Relaxed structures: BaAu2GaGe

In BaAu2GaGe, one Ga atom in 6 was replaced by Cu, In or Sn. All runs used one cell of 30 atoms, in which the atoms and the lattice relaxed.

BaAu2GaGe (Cmme), relaxed in r2SCAN:
{"group": "Cmme", "cell": {"a": 6.534, "b": 6.553, "c": 10.602}, "sites": [["Au", "4a", 0.25, 0, 0], ["Au", "4g", 0, 0.25, 0.6223], ["Ba", "4g", 0, 0.25, 0.2469], ["Ga", "4b", 0.25, 0, 0.5], ["Ge", "4g", 0, 0.25, 0.8729]]}

BaAu2GaGe (Cmme), relaxed in PBEsol:
{"group": "Cmme", "cell": {"a": 6.47, "b": 6.487, "c": 10.487}, "sites": [["Au", "4a", 0.25, 0, 0], ["Au", "4g", 0, 0.25, 0.6238], ["Ba", "4g", 0, 0.25, 0.2474], ["Ga", "4b", 0.25, 0, 0.5], ["Ge", "4g", 0, 0.25, 0.8721]]}

BaAu2GaGe (Cmme), relaxed in HSE06:
{"group": "Cmme", "cell": {"a": 6.523, "b": 6.541, "c": 10.672}, "sites": [["Au", "4a", 0.25, 0, 0], ["Au", "4g", 0, 0.25, 0.6245], ["Ba", "4g", 0, 0.25, 0.2464], ["Ga", "4b", 0.25, 0, 0.5], ["Ge", "4g", 0, 0.25, 0.8728]]}

Cu substituting for Ga in BaAu2GaGe (Cmme), 1 in 6, relaxed in r2SCAN:
{"group": "C222", "cell": {"a": 6.578, "b": 19.682, "c": 10.476}, "sites": [["Au", "2a", 0, 0, 0], ["Au", "2b", 0, 0.5, 0], ["Au", "4g", 0, 0.1639, 0], ["Au", "4g", 0, 0.336, 0], ["Au", "4k", 0.25, 0.25, 0.6274], ["Au", "8l", 0.2463, 0.4149, 0.3833], ["Ba", "4k", 0.25, 0.25, 0.2425], ["Ba", "8l", 0.2474, 0.0826, 0.748], ["Cu", "2d", 0, 0, 0.5], ["Ga", "2c", 0, 0.5, 0.5], ["Ga", "4h", 0, 0.1674, 0.5], ["Ga", "4h", 0, 0.3282, 0.5], ["Ge", "4k", 0.25, 0.25, 0.8768], ["Ge", "8l", 0.2489, 0.418, 0.1294]]}

Cu substituting for Ga in BaAu2GaGe (Cmme), 1 in 6, relaxed in PBEsol:
{"group": "C222", "cell": {"a": 6.513, "b": 19.481, "c": 10.363}, "sites": [["Au", "2a", 0, 0, 0], ["Au", "2b", 0, 0.5, 0], ["Au", "4g", 0, 0.164, 0], ["Au", "4g", 0, 0.3358, 0], ["Au", "4k", 0.25, 0.25, 0.628], ["Au", "8l", 0.2468, 0.4152, 0.3814], ["Ba", "4k", 0.25, 0.25, 0.2436], ["Ba", "8l", 0.2471, 0.0825, 0.7474], ["Cu", "2d", 0, 0, 0.5], ["Ga", "2c", 0, 0.5, 0.5], ["Ga", "4h", 0, 0.1671, 0.5], ["Ga", "4h", 0, 0.329, 0.5], ["Ge", "4k", 0.25, 0.25, 0.8764], ["Ge", "8l", 0.2486, 0.4179, 0.1299]]}

Cu substituting for Ga in BaAu2GaGe (Cmme), 1 in 6, relaxed in HSE06:
{"group": "C222", "cell": {"a": 6.578, "b": 19.663, "c": 10.539}, "sites": [["Au", "2a", 0, 0, 0], ["Au", "2b", 0, 0.5, 0], ["Au", "4g", 0, 0.163, 0], ["Au", "4g", 0, 0.3371, 0], ["Au", "4k", 0.25, 0.25, 0.6321], ["Au", "8l", 0.2441, 0.4136, 0.3822], ["Ba", "4k", 0.25, 0.25, 0.24], ["Ba", "8l", 0.2467, 0.0827, 0.7477], ["Cu", "2d", 0, 0, 0.5], ["Ga", "2c", 0, 0.5, 0.5], ["Ga", "4h", 0, 0.1687, 0.5], ["Ga", "4h", 0, 0.3261, 0.5], ["Ge", "4k", 0.25, 0.25, 0.8784], ["Ge", "8l", 0.2485, 0.4185, 0.1304]]}

In substituting for Ga in BaAu2GaGe (Cmme), 1 in 6, relaxed in r2SCAN:
{"group": "C222", "cell": {"a": 6.569, "b": 19.694, "c": 10.654}, "sites": [["Au", "2a", 0, 0, 0], ["Au", "2b", 0, 0.5, 0], ["Au", "4g", 0, 0.1674, 0], ["Au", "4g", 0, 0.3324, 0], ["Au", "4k", 0.25, 0.25, 0.6229], ["Au", "8l", 0.2394, 0.4132, 0.3723], ["Ba", "4k", 0.25, 0.25, 0.2457], ["Ba", "8l", 0.2492, 0.4159, 0.7563], ["Ga", "2c", 0, 0.5, 0.5], ["Ga", "4h", 0, 0.1667, 0.5], ["Ga", "4h", 0, 0.3315, 0.5], ["Ge", "4k", 0.25, 0.25, 0.8728], ["Ge", "8l", 0.2498, 0.4164, 0.1251], ["In", "2d", 0, 0, 0.5]]}

In substituting for Ga in BaAu2GaGe (Cmme), 1 in 6, relaxed in PBEsol:
{"group": "C222", "cell": {"a": 6.499, "b": 19.495, "c": 10.545}, "sites": [["Au", "2a", 0, 0, 0], ["Au", "2b", 0, 0.5, 0], ["Au", "4g", 0, 0.1675, 0], ["Au", "4g", 0, 0.3324, 0], ["Au", "4k", 0.25, 0.25, 0.6244], ["Au", "8l", 0.2392, 0.4132, 0.371], ["Ba", "4k", 0.25, 0.25, 0.2463], ["Ba", "8l", 0.2494, 0.4159, 0.7558], ["Ga", "2c", 0, 0.5, 0.5], ["Ga", "4h", 0, 0.1666, 0.5], ["Ga", "4h", 0, 0.3315, 0.5], ["Ge", "4k", 0.25, 0.25, 0.8717], ["Ge", "8l", 0.2498, 0.4163, 0.1256], ["In", "2d", 0, 0, 0.5]]}

In substituting for Ga in BaAu2GaGe (Cmme), 1 in 6, relaxed in HSE06:
{"group": "C222", "cell": {"a": 6.555, "b": 19.647, "c": 10.736}, "sites": [["Au", "2a", 0, 0, 0], ["Au", "2b", 0, 0.5, 0], ["Au", "4g", 0, 0.1674, 0], ["Au", "4g", 0, 0.3324, 0], ["Au", "4k", 0.25, 0.25, 0.6252], ["Au", "8l", 0.2398, 0.4134, 0.3703], ["Ba", "4k", 0.25, 0.25, 0.2453], ["Ba", "8l", 0.2495, 0.4159, 0.7567], ["Ga", "2c", 0, 0.5, 0.5], ["Ga", "4h", 0, 0.1668, 0.5], ["Ga", "4h", 0, 0.3317, 0.5], ["Ge", "4k", 0.25, 0.25, 0.8726], ["Ge", "8l", 0.2497, 0.4163, 0.1252], ["In", "2d", 0, 0, 0.5]]}

Sn substituting for Ga in BaAu2GaGe (Cmme), 1 in 6, relaxed in r2SCAN:
{"group": "C222", "cell": {"a": 6.536, "b": 19.703, "c": 10.704}, "sites": [["Au", "2a", 0, 0, 0], ["Au", "2b", 0, 0.5, 0], ["Au", "4g", 0, 0.1677, 0], ["Au", "4g", 0, 0.332, 0], ["Au", "4k", 0.25, 0.25, 0.6222], ["Au", "8l", 0.2401, 0.4134, 0.3723], ["Ba", "4k", 0.25, 0.25, 0.2466], ["Ba", "8l", 0.2495, 0.0838, 0.7566], ["Ga", "2c", 0, 0.5, 0.5], ["Ga", "4h", 0, 0.1676, 0.5], ["Ga", "4h", 0, 0.333, 0.5], ["Ge", "4k", 0.25, 0.25, 0.872], ["Ge", "8l", 0.2488, 0.4159, 0.125], ["Sn", "2d", 0, 0, 0.5]]}

Sn substituting for Ga in BaAu2GaGe (Cmme), 1 in 6, relaxed in PBEsol:
{"group": "C222", "cell": {"a": 6.465, "b": 19.501, "c": 10.597}, "sites": [["Au", "2a", 0, 0, 0], ["Au", "2b", 0, 0.5, 0], ["Au", "4g", 0, 0.1678, 0], ["Au", "4g", 0, 0.3319, 0], ["Au", "4k", 0.25, 0.25, 0.624], ["Au", "8l", 0.2403, 0.4135, 0.3707], ["Ba", "4k", 0.25, 0.25, 0.2471], ["Ba", "8l", 0.2495, 0.0838, 0.7563], ["Ga", "2c", 0, 0.5, 0.5], ["Ga", "4h", 0, 0.1674, 0.5], ["Ga", "4h", 0, 0.3327, 0.5], ["Ge", "4k", 0.25, 0.25, 0.8709], ["Ge", "8l", 0.249, 0.4159, 0.1256], ["Sn", "2d", 0, 0, 0.5]]}

Sn substituting for Ga in BaAu2GaGe (Cmme), 1 in 6, relaxed in HSE06:
{"group": "C222", "cell": {"a": 6.515, "b": 19.671, "c": 10.778}, "sites": [["Au", "2a", 0, 0, 0], ["Au", "2b", 0, 0.5, 0], ["Au", "4g", 0, 0.1677, 0], ["Au", "4g", 0, 0.3319, 0], ["Au", "4k", 0.25, 0.25, 0.6239], ["Au", "8l", 0.241, 0.4139, 0.3702], ["Ba", "4k", 0.25, 0.25, 0.2464], ["Ba", "8l", 0.2489, 0.0836, 0.757], ["Ga", "2c", 0, 0.5, 0.5], ["Ga", "4h", 0, 0.1674, 0.5], ["Ga", "4h", 0, 0.3336, 0.5], ["Ge", "4k", 0.25, 0.25, 0.8716], ["Ge", "8l", 0.2483, 0.4158, 0.1251], ["Sn", "2d", 0, 0, 0.5]]}
